Relaxed structures: Cd2HgBe2S5

In Cd2HgBe2S5, every S atom was replaced by Se or Te. Each began in the structure of Cd2HgBe2S5, and the atoms and the lattice relaxed within its symmetry.

Cd2HgBe2S5 (R3m), relaxed in HSE06 (our DFT code):
{"group": "R3m", "cell": {"a": 3.839, "c": 48.901}, "sites": [["Be", "3a", 0, 0, 0.2653], ["Be", "3a", 0, 0, 0.4694], ["Cd", "3a", 0, 0, 0.7387], ["Cd", "3a", 0, 0, 0.868], ["Hg", "3a", 0, 0, 0.9983], ["S", "3a", 0, 0, 0.0488], ["S", "3a", 0, 0, 0.3074], ["S", "3a", 0, 0, 0.5115], ["S", "3a", 0, 0, 0.7899], ["S", "3a", 0, 0, 0.9192]]}

Cd2HgBe2S5 (R3m), relaxed in TM (VASP):
{"group": "R3m", "cell": {"a": 3.78, "c": 49.435}, "sites": [["Be", "3a", 0, 0, 0.5306], ["Be", "3a", 0, 0, 0.7352], ["Cd", "3a", 0, 0, 0.1313], ["Cd", "3a", 0, 0, 0.2602], ["Hg", "3a", 0, 0, 0.001], ["S", "3a", 0, 0, 0.081], ["S", "3a", 0, 0, 0.2098], ["S", "3a", 0, 0, 0.4891], ["S", "3a", 0, 0, 0.6937], ["S", "3a", 0, 0, 0.9514]]}

Cd2HgBe2Se5 (R3m), relaxed in HSE06 (our DFT code):
{"group": "R3m", "cell": {"a": 4.036, "c": 51.134}, "sites": [["Be", "3a", 0, 0, 0.531], ["Be", "3a", 0, 0, 0.7348], ["Cd", "3a", 0, 0, 0.1321], ["Cd", "3a", 0, 0, 0.2617], ["Hg", "3a", 0, 0, 0.0017], ["Se", "3a", 0, 0, 0.0808], ["Se", "3a", 0, 0, 0.2104], ["Se", "3a", 0, 0, 0.488], ["Se", "3a", 0, 0, 0.6918], ["Se", "3a", 0, 0, 0.951]]}

Cd2HgBe2Se5 (R3m), relaxed in PBEsol (our DFT code):
{"group": "R3m", "cell": {"a": 3.999, "c": 50.844}, "sites": [["Be", "3a", 0, 0, 0.5312], ["Be", "3a", 0, 0, 0.7352], ["Cd", "3a", 0, 0, 0.1319], ["Cd", "3a", 0, 0, 0.2615], ["Hg", "3a", 0, 0, 0.0014], ["Se", "3a", 0, 0, 0.0809], ["Se", "3a", 0, 0, 0.2103], ["Se", "3a", 0, 0, 0.488], ["Se", "3a", 0, 0, 0.692], ["Se", "3a", 0, 0, 0.9509]]}

Cd2HgBe2Se5 (R3m), relaxed in r2SCAN (our DFT code):
{"group": "R3m", "cell": {"a": 4.031, "c": 51.282}, "sites": [["Be", "3a", 0, 0, 0.2651], ["Be", "3a", 0, 0, 0.469], ["Cd", "3a", 0, 0, 0.7385], ["Cd", "3a", 0, 0, 0.868], ["Hg", "3a", 0, 0, 0.9986], ["Se", "3a", 0, 0, 0.0491], ["Se", "3a", 0, 0, 0.308], ["Se", "3a", 0, 0, 0.5119], ["Se", "3a", 0, 0, 0.7895], ["Se", "3a", 0, 0, 0.919]]}

Cd2HgBe2Se5 (R3m), relaxed in TM (VASP):
{"group": "R3m", "cell": {"a": 3.978, "c": 51.5}, "sites": [["Be", "3a", 0, 0, 0.5311], ["Be", "3a", 0, 0, 0.7353], ["Cd", "3a", 0, 0, 0.1315], ["Cd", "3a", 0, 0, 0.2608], ["Hg", "3a", 0, 0, 0.0011], ["Se", "3a", 0, 0, 0.081], ["Se", "3a", 0, 0, 0.2102], ["Se", "3a", 0, 0, 0.4885], ["Se", "3a", 0, 0, 0.6928], ["Se", "3a", 0, 0, 0.9511]]}

Cd2HgBe2Te5 (R3m), relaxed in HSE06 (our DFT code):
{"group": "R3m", "cell": {"a": 4.353, "c": 54.722}, "sites": [["Be", "3a", 0, 0, 0.2654], ["Be", "3a", 0, 0, 0.4683], ["Cd", "3a", 0, 0, 0.7373], ["Cd", "3a", 0, 0, 0.8679], ["Hg", "3a", 0, 0, 0.9984], ["Te", "3a", 0, 0, 0.049], ["Te", "3a", 0, 0, 0.3098], ["Te", "3a", 0, 0, 0.5128], ["Te", "3a", 0, 0, 0.7887], ["Te", "3a", 0, 0, 0.9191]]}

Cd2HgBe2Te5 (R3m), relaxed in PBEsol (our DFT code):
{"group": "R3m", "cell": {"a": 4.315, "c": 54.283}, "sites": [["Be", "3a", 0, 0, 0.2651], ["Be", "3a", 0, 0, 0.4681], ["Cd", "3a", 0, 0, 0.7375], ["Cd", "3a", 0, 0, 0.868], ["Hg", "3a", 0, 0, 0.9985], ["Te", "3a", 0, 0, 0.0492], ["Te", "3a", 0, 0, 0.3097], ["Te", "3a", 0, 0, 0.5128], ["Te", "3a", 0, 0, 0.7887], ["Te", "3a", 0, 0, 0.9191]]}

Cd2HgBe2Te5 (R3m), relaxed in r2SCAN (our DFT code):
{"group": "R3m", "cell": {"a": 4.359, "c": 54.842}, "sites": [["Be", "3a", 0, 0, 0.2653], ["Be", "3a", 0, 0, 0.4683], ["Cd", "3a", 0, 0, 0.7373], ["Cd", "3a", 0, 0, 0.8679], ["Hg", "3a", 0, 0, 0.9985], ["Te", "3a", 0, 0, 0.0491], ["Te", "3a", 0, 0, 0.3098], ["Te", "3a", 0, 0, 0.5128], ["Te", "3a", 0, 0, 0.7885], ["Te", "3a", 0, 0, 0.919]]}

Cd2HgBe2Te5 (R3m), relaxed in TM (VASP):
{"group": "R3m", "cell": {"a": 4.296, "c": 54.737}, "sites": [["Be", "3a", 0, 0, 0.265], ["Be", "3a", 0, 0, 0.4682], ["Cd", "3a", 0, 0, 0.738], ["Cd", "3a", 0, 0, 0.8683], ["Hg", "3a", 0, 0, 0.9987], ["Te", "3a", 0, 0, 0.049], ["Te", "3a", 0, 0, 0.3092], ["Te", "3a", 0, 0, 0.5124], ["Te", "3a", 0, 0, 0.7889], ["Te", "3a", 0, 0, 0.9191]]}

Cd2HgBe2Se5 (R3m), held on the lattice of Cd2HgBe2S5, relaxed in HSE06 (our DFT code):
{"group": "R3m", "cell": {"a": 3.839, "c": 48.901}, "sites": [["Be", "3a", 0, 0, 0.5318], ["Be", "3a", 0, 0, 0.7362], ["Cd", "3a", 0, 0, 0.1313], ["Cd", "3a", 0, 0, 0.2604], ["Hg", "3a", 0, 0, 0.0012], ["Se", "3a", 0, 0, 0.0804], ["Se", "3a", 0, 0, 0.2095], ["Se", "3a", 0, 0, 0.4886], ["Se", "3a", 0, 0, 0.693], ["Se", "3a", 0, 0, 0.9509]]}

Cd2HgBe2Se5 (R3m), held on the lattice of Cd2HgBe2S5, relaxed in PBEsol (our DFT code):
{"group": "R3m", "cell": {"a": 3.8, "c": 48.644}, "sites": [["Be", "3a", 0, 0, 0.2633], ["Be", "3a", 0, 0, 0.468], ["Cd", "3a", 0, 0, 0.7399], ["Cd", "3a", 0, 0, 0.8689], ["Hg", "3a", 0, 0, 0.999], ["Se", "3a", 0, 0, 0.0492], ["Se", "3a", 0, 0, 0.3067], ["Se", "3a", 0, 0, 0.5113], ["Se", "3a", 0, 0, 0.7907], ["Se", "3a", 0, 0, 0.9196]]}

Cd2HgBe2Se5 (R3m), held on the lattice of Cd2HgBe2S5, relaxed in r2SCAN (our DFT code):
{"group": "R3m", "cell": {"a": 3.832, "c": 49.091}, "sites": [["Be", "3a", 0, 0, 0.5317], ["Be", "3a", 0, 0, 0.7362], ["Cd", "3a", 0, 0, 0.1312], ["Cd", "3a", 0, 0, 0.2603], ["Hg", "3a", 0, 0, 0.0009], ["Se", "3a", 0, 0, 0.0806], ["Se", "3a", 0, 0, 0.2096], ["Se", "3a", 0, 0, 0.4887], ["Se", "3a", 0, 0, 0.6932], ["Se", "3a", 0, 0, 0.9509]]}

Cd2HgBe2Se5 (R3m), held on the lattice of Cd2HgBe2S5, relaxed in TM (VASP):
{"group": "R3m", "cell": {"a": 3.779, "c": 49.44}, "sites": [["Be", "3a", 0, 0, 0.5318], ["Be", "3a", 0, 0, 0.7366], ["Cd", "3a", 0, 0, 0.1307], ["Cd", "3a", 0, 0, 0.2594], ["Hg", "3a", 0, 0, 0.0007], ["Se", "3a", 0, 0, 0.0806], ["Se", "3a", 0, 0, 0.2093], ["Se", "3a", 0, 0, 0.4892], ["Se", "3a", 0, 0, 0.694], ["Se", "3a", 0, 0, 0.9512]]}
